Relaxed structures: H4NF

In H4NF, one N atom in 6 was replaced by C or O. All runs used one cell of 36 atoms, in which the atoms and the lattice relaxed.

H4NF (P63mc), relaxed in PBE (GPAW):
{"group": "P6_3mc", "cell": {"a": 4.426, "c": 7.18}, "sites": [["F", "2b", "1/3", "2/3", 0.0021], ["H", "2b", "1/3", "2/3", 0.772], ["H", "6c", 0.0745, 0.5372, 0.5768], ["N", "2b", "1/3", "2/3", 0.6254]]}

C substituting for N in H4NF (P63mc), 1 in 6, spin-polarized, relaxed in r2SCAN (VASP):
{"group": "P31m", "cell": {"a": 8.006, "c": 7.012}, "sites": [["C", "1a", 0, 0, 0.5908], ["F", "1a", 0, 0, 0.9741], ["F", "2b", "1/3", "2/3", 0.0131], ["F", "3c", 0, 0.3831, 0.492], ["H", "1a", 0, 0, 0.833], ["H", "2b", "1/3", "2/3", 0.7704], ["H", "3c", 0, 0.1354, 0.5763], ["H", "3c", 0, 0.2399, 0.0832], ["H", "3c", 0, 0.3665, 0.2794], ["H", "6d", 0.1249, 0.4816, 0.0762], ["H", "6d", 0.2015, 0.5551, 0.5729], ["N", "2b", "1/3", "2/3", 0.6229], ["N", "3c", 0, 0.3612, 0.1269]]}

C substituting for N in H4NF (P63mc), 1 in 6, spin-polarized, relaxed in PBE (GPAW):
{"group": "P31m", "cell": {"a": 7.986, "c": 7.104}, "sites": [["C", "1a", 0, 0, 0.6044], ["F", "1a", 0, 0, 0.9778], ["F", "2b", "1/3", "2/3", 0.0087], ["F", "3c", 0, 0.622, 0.4893], ["H", "1a", 0, 0, 0.8347], ["H", "2b", "1/3", "2/3", 0.7679], ["H", "3c", 0, 0.6361, 0.2783], ["H", "3c", 0, 0.7624, 0.0818], ["H", "3c", 0, 0.8635, 0.5867], ["H", "6d", 0.1262, 0.6445, 0.0756], ["H", "6d", 0.2007, 0.6482, 0.571], ["N", "2b", "1/3", "2/3", 0.621], ["N", "3c", 0, 0.6403, 0.1264]]}

O substituting for N in H4NF (P63mc), 1 in 6, relaxed in r2SCAN (VASP):
{"group": "P31m", "cell": {"a": 7.648, "c": 7.217}, "sites": [["F", "1a", 0, 0, 0.9546], ["F", "2b", "1/3", "2/3", 0.0051], ["F", "3c", 0, 0.292, 0.5174], ["H", "1a", 0, 0, 0.7724], ["H", "2b", "1/3", "2/3", 0.7832], ["H", "3c", 0, 0.1463, 0.5695], ["H", "3c", 0, 0.2061, 0.0576], ["H", "3c", 0, 0.3141, 0.2611], ["H", "6d", 0.1293, 0.4614, 0.0781], ["H", "6d", 0.2165, 0.5308, 0.5892], ["N", "2b", "1/3", "2/3", 0.637], ["N", "3c", 0, 0.3285, 0.1193], ["O", "1a", 0, 0, 0.6225]]}

O substituting for N in H4NF (P63mc), 1 in 6, relaxed in PBE (GPAW):
{"group": "P31m", "cell": {"a": 7.689, "c": 7.273}, "sites": [["F", "1a", 0, 0, 0.955], ["F", "2b", "1/3", "2/3", 0.005], ["F", "3c", 0, 0.2927, 0.5166], ["H", "1a", 0, 0, 0.7728], ["H", "2b", "1/3", "2/3", 0.7842], ["H", "3c", 0, 0.147, 0.5691], ["H", "3c", 0, 0.2058, 0.0574], ["H", "3c", 0, 0.3141, 0.2611], ["H", "6d", 0.1299, 0.4621, 0.0779], ["H", "6d", 0.2164, 0.5302, 0.5897], ["N", "2b", "1/3", "2/3", 0.6377], ["N", "3c", 0, 0.3286, 0.1191], ["O", "1a", 0, 0, 0.6224]]}
